Relaxed structures: Sc2Pt11AuIn2

In Sc2Pt11AuIn2, every Pt atom was replaced by Ni, Cu, Pd or Ir. Each began in the structure of Sc2Pt11AuIn2, and the atoms and the lattice relaxed within its symmetry.

Sc2Pt11AuIn2 (I4/mmm), relaxed in PBEsol (VASP):
{"group": "I4/mmm", "cell": {"a": 5.65, "c": 15.843}, "sites": [["Au", "2a", 0, 0, 0], ["In", "4d", 0, 0.5, 0.25], ["Pt", "2b", 0, 0, 0.5], ["Pt", "4e", 0, 0, 0.2492], ["Pt", "16m", 0.249, 0.249, 0.3765], ["Sc", "4c", 0, 0.5, 0]]}

Sc2Ir11AuIn2 (I4/mmm), held on the lattice of Sc2Pt11AuIn2, relaxed in PBEsol (VASP):
{"group": "I4/mmm", "cell": {"a": 5.649, "c": 15.845}, "sites": [["Au", "2a", 0, 0, 0], ["In", "4d", 0, 0.5, 0.25], ["Ir", "2b", 0, 0, 0.5], ["Ir", "4e", 0, 0, 0.2515], ["Ir", "16m", 0.2493, 0.2493, 0.3745], ["Sc", "4c", 0, 0.5, 0]]}
